Relaxed structures: InAl4PAs4

A uniaxial stress strained InAl4PAs4 along [0001]. Positive strain is tensile. Indices refer to the conventional cell of the ordered crystal (R3m). The atoms and the rest of the lattice relaxed, so that the only stress is the imposed one.

InAl4PAs4 (R3m), relaxed in AM05 (VASP):
{"group": "R3m", "cell": {"a": 4.047, "c": 49.646}, "sites": [["Al", "3a", 0, 0, 0.2008], ["Al", "3a", 0, 0, 0.4023], ["Al", "3a", 0, 0, 0.5963], ["Al", "3a", 0, 0, 0.8015], ["As", "3a", 0, 0, 0.1512], ["As", "3a", 0, 0, 0.3531], ["As", "3a", 0, 0, 0.7519], ["As", "3a", 0, 0, 0.9458], ["In", "3a", 0, 0, 0.9987], ["P", "3a", 0, 0, 0.5484]]}

InAl4PAs4 (R3m), relaxed in OFR2 (VASP):
{"group": "R3m", "cell": {"a": 4.032, "c": 49.493}, "sites": [["Al", "3a", 0, 0, 0.2007], ["Al", "3a", 0, 0, 0.4023], ["Al", "3a", 0, 0, 0.5963], ["Al", "3a", 0, 0, 0.8015], ["As", "3a", 0, 0, 0.1511], ["As", "3a", 0, 0, 0.3532], ["As", "3a", 0, 0, 0.7519], ["As", "3a", 0, 0, 0.9458], ["In", "3a", 0, 0, 0.9987], ["P", "3a", 0, 0, 0.5484]]}

InAl4PAs4 (R3m), -1.5% uniaxial strain along [0001], relaxed in r2SCAN (our DFT code):
{"group": "R3m", "cell": {"a": 4.056, "c": 48.904}, "sites": [["Al", "3a", 0, 0, 0.1984], ["Al", "3a", 0, 0, 0.4035], ["Al", "3a", 0, 0, 0.5974], ["Al", "3a", 0, 0, 0.7992], ["As", "3a", 0, 0, 0.0544], ["As", "3a", 0, 0, 0.2483], ["As", "3a", 0, 0, 0.6469], ["As", "3a", 0, 0, 0.8491], ["In", "3a", 0, 0, 0.0011], ["P", "3a", 0, 0, 0.4518]]}

InAl4PAs4 (R3m), -1.5% uniaxial strain along [0001], relaxed in PBEsol (our DFT code):
{"group": "R3m", "cell": {"a": 4.052, "c": 48.802}, "sites": [["Al", "3a", 0, 0, 0.1983], ["Al", "3a", 0, 0, 0.4035], ["Al", "3a", 0, 0, 0.5974], ["Al", "3a", 0, 0, 0.799], ["As", "3a", 0, 0, 0.0544], ["As", "3a", 0, 0, 0.2483], ["As", "3a", 0, 0, 0.647], ["As", "3a", 0, 0, 0.8491], ["In", "3a", 0, 0, 0.0011], ["P", "3a", 0, 0, 0.4518]]}

InAl4PAs4 (R3m), -1.5% uniaxial strain along [0001], relaxed in OFR2 (VASP):
{"group": "R3m", "cell": {"a": 4.045, "c": 48.751}, "sites": [["Al", "3a", 0, 0, 0.1983], ["Al", "3a", 0, 0, 0.4035], ["Al", "3a", 0, 0, 0.5974], ["Al", "3a", 0, 0, 0.7991], ["As", "3a", 0, 0, 0.0544], ["As", "3a", 0, 0, 0.2483], ["As", "3a", 0, 0, 0.647], ["As", "3a", 0, 0, 0.8491], ["In", "3a", 0, 0, 0.0011], ["P", "3a", 0, 0, 0.4518]]}

InAl4PAs4 (R3m), -0.75% uniaxial strain along [0001], relaxed in r2SCAN (our DFT code):
{"group": "R3m", "cell": {"a": 4.049, "c": 49.277}, "sites": [["Al", "3a", 0, 0, 0.2007], ["Al", "3a", 0, 0, 0.4025], ["Al", "3a", 0, 0, 0.5964], ["Al", "3a", 0, 0, 0.8015], ["As", "3a", 0, 0, 0.151], ["As", "3a", 0, 0, 0.3532], ["As", "3a", 0, 0, 0.7518], ["As", "3a", 0, 0, 0.9457], ["In", "3a", 0, 0, 0.9988], ["P", "3a", 0, 0, 0.5483]]}

InAl4PAs4 (R3m), -0.75% uniaxial strain along [0001], relaxed in PBEsol (our DFT code):
{"group": "R3m", "cell": {"a": 4.045, "c": 49.174}, "sites": [["Al", "3a", 0, 0, 0.2008], ["Al", "3a", 0, 0, 0.4025], ["Al", "3a", 0, 0, 0.5964], ["Al", "3a", 0, 0, 0.8016], ["As", "3a", 0, 0, 0.151], ["As", "3a", 0, 0, 0.3531], ["As", "3a", 0, 0, 0.7518], ["As", "3a", 0, 0, 0.9457], ["In", "3a", 0, 0, 0.9988], ["P", "3a", 0, 0, 0.5483]]}

InAl4PAs4 (R3m), -0.75% uniaxial strain along [0001], relaxed in OFR2 (VASP):
{"group": "R3m", "cell": {"a": 4.039, "c": 49.123}, "sites": [["Al", "3a", 0, 0, 0.2008], ["Al", "3a", 0, 0, 0.4025], ["Al", "3a", 0, 0, 0.5964], ["Al", "3a", 0, 0, 0.8016], ["As", "3a", 0, 0, 0.151], ["As", "3a", 0, 0, 0.3531], ["As", "3a", 0, 0, 0.7518], ["As", "3a", 0, 0, 0.9457], ["In", "3a", 0, 0, 0.9988], ["P", "3a", 0, 0, 0.5483]]}

InAl4PAs4 (R3m), +0.75% uniaxial strain along [0001], relaxed in r2SCAN (our DFT code):
{"group": "R3m", "cell": {"a": 4.037, "c": 50.021}, "sites": [["Al", "3a", 0, 0, 0.2005], ["Al", "3a", 0, 0, 0.4023], ["Al", "3a", 0, 0, 0.5962], ["Al", "3a", 0, 0, 0.8014], ["As", "3a", 0, 0, 0.1512], ["As", "3a", 0, 0, 0.3534], ["As", "3a", 0, 0, 0.752], ["As", "3a", 0, 0, 0.9458], ["In", "3a", 0, 0, 0.9987], ["P", "3a", 0, 0, 0.5485]]}

InAl4PAs4 (R3m), +0.75% uniaxial strain along [0001], relaxed in PBEsol (our DFT code):
{"group": "R3m", "cell": {"a": 4.032, "c": 49.917}, "sites": [["Al", "3a", 0, 0, 0.1986], ["Al", "3a", 0, 0, 0.4038], ["Al", "3a", 0, 0, 0.5977], ["Al", "3a", 0, 0, 0.7993], ["As", "3a", 0, 0, 0.0541], ["As", "3a", 0, 0, 0.248], ["As", "3a", 0, 0, 0.6468], ["As", "3a", 0, 0, 0.8488], ["In", "3a", 0, 0, 0.0014], ["P", "3a", 0, 0, 0.4515]]}

InAl4PAs4 (R3m), +0.75% uniaxial strain along [0001], relaxed in OFR2 (VASP):
{"group": "R3m", "cell": {"a": 4.025, "c": 49.865}, "sites": [["Al", "3a", 0, 0, 0.2006], ["Al", "3a", 0, 0, 0.4022], ["Al", "3a", 0, 0, 0.5963], ["Al", "3a", 0, 0, 0.8014], ["As", "3a", 0, 0, 0.1512], ["As", "3a", 0, 0, 0.3532], ["As", "3a", 0, 0, 0.752], ["As", "3a", 0, 0, 0.9459], ["In", "3a", 0, 0, 0.9986], ["P", "3a", 0, 0, 0.5485]]}

InAl4PAs4 (R3m), +1.5% uniaxial strain along [0001], relaxed in r2SCAN (our DFT code):
{"group": "R3m", "cell": {"a": 4.031, "c": 50.394}, "sites": [["Al", "3a", 0, 0, 0.1987], ["Al", "3a", 0, 0, 0.4038], ["Al", "3a", 0, 0, 0.5978], ["Al", "3a", 0, 0, 0.7996], ["As", "3a", 0, 0, 0.0541], ["As", "3a", 0, 0, 0.2479], ["As", "3a", 0, 0, 0.6466], ["As", "3a", 0, 0, 0.8488], ["In", "3a", 0, 0, 0.0014], ["P", "3a", 0, 0, 0.4514]]}

InAl4PAs4 (R3m), +1.5% uniaxial strain along [0001], relaxed in PBEsol (our DFT code):
{"group": "R3m", "cell": {"a": 4.025, "c": 50.289}, "sites": [["Al", "3a", 0, 0, 0.1987], ["Al", "3a", 0, 0, 0.4038], ["Al", "3a", 0, 0, 0.5978], ["Al", "3a", 0, 0, 0.7994], ["As", "3a", 0, 0, 0.054], ["As", "3a", 0, 0, 0.2479], ["As", "3a", 0, 0, 0.6467], ["As", "3a", 0, 0, 0.8487], ["In", "3a", 0, 0, 0.0015], ["P", "3a", 0, 0, 0.4514]]}

InAl4PAs4 (R3m), +1.5% uniaxial strain along [0001], relaxed in AM05 (VASP):
{"group": "R3m", "cell": {"a": 4.034, "c": 50.39}, "sites": [["Al", "3a", 0, 0, 0.2006], ["Al", "3a", 0, 0, 0.4021], ["Al", "3a", 0, 0, 0.5961], ["Al", "3a", 0, 0, 0.8013], ["As", "3a", 0, 0, 0.1513], ["As", "3a", 0, 0, 0.3532], ["As", "3a", 0, 0, 0.7521], ["As", "3a", 0, 0, 0.946], ["In", "3a", 0, 0, 0.9986], ["P", "3a", 0, 0, 0.5486]]}

InAl4PAs4 (R3m), +1.5% uniaxial strain along [0001], relaxed in OFR2 (VASP):
{"group": "R3m", "cell": {"a": 4.019, "c": 50.236}, "sites": [["Al", "3a", 0, 0, 0.1987], ["Al", "3a", 0, 0, 0.4038], ["Al", "3a", 0, 0, 0.5978], ["Al", "3a", 0, 0, 0.7995], ["As", "3a", 0, 0, 0.054], ["As", "3a", 0, 0, 0.2479], ["As", "3a", 0, 0, 0.6467], ["As", "3a", 0, 0, 0.8487], ["In", "3a", 0, 0, 0.0015], ["P", "3a", 0, 0, 0.4514]]}

InAl4PAs4 (R3m), +1.5% uniaxial strain along [0001], other dimensions held, relaxed in r2SCAN (our DFT code):
{"group": "R3m", "cell": {"a": 4.043, "c": 50.394}, "sites": [["Al", "3a", 0, 0, 0.2005], ["Al", "3a", 0, 0, 0.4022], ["Al", "3a", 0, 0, 0.5962], ["Al", "3a", 0, 0, 0.8013], ["As", "3a", 0, 0, 0.1512], ["As", "3a", 0, 0, 0.3534], ["As", "3a", 0, 0, 0.7521], ["As", "3a", 0, 0, 0.9459], ["In", "3a", 0, 0, 0.9987], ["P", "3a", 0, 0, 0.5486]]}

InAl4PAs4 (R3m), +1.5% uniaxial strain along [0001], other dimensions held, relaxed in PBEsol (our DFT code):
{"group": "R3m", "cell": {"a": 4.038, "c": 50.289}, "sites": [["Al", "3a", 0, 0, 0.1986], ["Al", "3a", 0, 0, 0.4038], ["Al", "3a", 0, 0, 0.5978], ["Al", "3a", 0, 0, 0.7994], ["As", "3a", 0, 0, 0.054], ["As", "3a", 0, 0, 0.248], ["As", "3a", 0, 0, 0.6468], ["As", "3a", 0, 0, 0.8487], ["In", "3a", 0, 0, 0.0014], ["P", "3a", 0, 0, 0.4514]]}

InAl4PAs4 (R3m), +1.5% uniaxial strain along [0001], other dimensions held, relaxed in OFR2 (VASP):
{"group": "R3m", "cell": {"a": 4.032, "c": 50.236}, "sites": [["Al", "3a", 0, 0, 0.2006], ["Al", "3a", 0, 0, 0.4022], ["Al", "3a", 0, 0, 0.5962], ["Al", "3a", 0, 0, 0.8013], ["As", "3a", 0, 0, 0.1513], ["As", "3a", 0, 0, 0.3533], ["As", "3a", 0, 0, 0.752], ["As", "3a", 0, 0, 0.946], ["In", "3a", 0, 0, 0.9986], ["P", "3a", 0, 0, 0.5486]]}
